Cu3Ni3P4Cl4 (Imm2)

Cu3Ni3P4Cl4 was modelled from Fe3Ni3P4Cl4 (Imm2; itself made from Co3O4 by substitution) by replacing Fe by Cu.

Structure relaxed by PBE in a DFT program. Also run on that structure: r2SCAN+rVV10.

Computing times, on virtual CPUs of a shared Intel Xeon (Granite Rapids) server
Method | k-points | One run
PBE | 6×6×6 | 1.8 min on 4 CPUs
r2SCAN+rVV10 | 6×6×6 | 2.9 min on 2 CPUs
One run is the wall time to compute the 14-atom cell from scratch, at fixed geometry with those k-points, plus any analysis of its bands, orbitals and charges, which differs between methods.

A machine-learned potential finds that this structure, once disturbed, distorts and gains at least 67 meV per atom. The density of states is a broadened average over interpolated bands, and can be 20% or more from the value at the Fermi level itself. The properties listed below are for a state with no moment on Ni. The formation energy's elemental references include orthorhombic P.

The crystal is orthorhombic (Imm2). Its primitive cell in extended XYZ format, in Å:
14
Lattice="-3.2245 3.4749 5.4123 3.2245 -3.4749 5.4123 3.2245 3.4749 -5.4123" pbc="T T T"
P 1.848 3.475 1.165
P 1.376 0 6.577
P 2.123 0 1.737
P 4.326 0 1.737
Cl 3.224 -1.838 4.425
Cl 3.224 1.673 -1.591
Cl 3.224 1.838 4.425
Cl 0 1.802 3.821
Cu 1.514 3.475 -1.241
Cu 1.71 0 4.171
Cu 0 0 0.666
Ni 0 1.713 6.195
Ni 3.224 1.762 0.783
Ni 0 3.475 2.309

Method | Formation energy (eV/atom) | Volume per atom (Å³) | Density of states within 0.4 eV of E_F (states/eV per atom)
PBE | −0.156 | 17.33 | 0.60
r2SCAN+rVV10 | n/a | n/a | 0.55

It has no band gap in PBE, and the states at the Fermi level are mainly Ni d and P p. The machine-learned potential SevenNet-0 has no result, as it relaxes the parent to another structure.